Relaxed structures: K

The outermost plane of K on both faces of a (110) film of K was replaced by Mg, Cs or Pb. The film has 3 atoms in its cell. They relaxed, at the in-plane lattice that an earlier step gave it.

A (110) film of K, about 11 Å thick, relaxed in PBE (VASP):
3
Lattice="4.5392 0 0 -1.5131 4.2796 0 0 0 20.4692" pbc="T T F"
K 1.513 2.14 6.508
K 0 0 10.235
K 1.513 2.14 13.961

A (110) film of K, about 11 Å thick, with Mg for the outermost K, relaxed in PBE (VASP):
3
Lattice="4.5392 0 0 -1.5131 4.2796 0 0 0 20.4408" pbc="T T F"
Mg 1.513 2.14 7.606
K 0 0 10.22
Mg 1.513 2.14 12.834

A (110) film of K, about 11 Å thick, with Cs for the outermost K, relaxed in PBE (VASP):
3
Lattice="4.5392 0 0 -1.5131 4.2796 0 0 0 20.4408" pbc="T T F"
Cs 1.513 2.14 5.955
K 0 0 10.22
Cs 1.513 2.14 14.486

A (110) film of K, about 11 Å thick, with Pb for the outermost K, relaxed in PBE (VASP):
3
Lattice="4.5392 0 0 -1.5131 4.2796 0 0 0 20.4408" pbc="T T F"
Pb 1.513 2.14 8.251
K 0 0 10.22
Pb 1.513 2.14 12.19
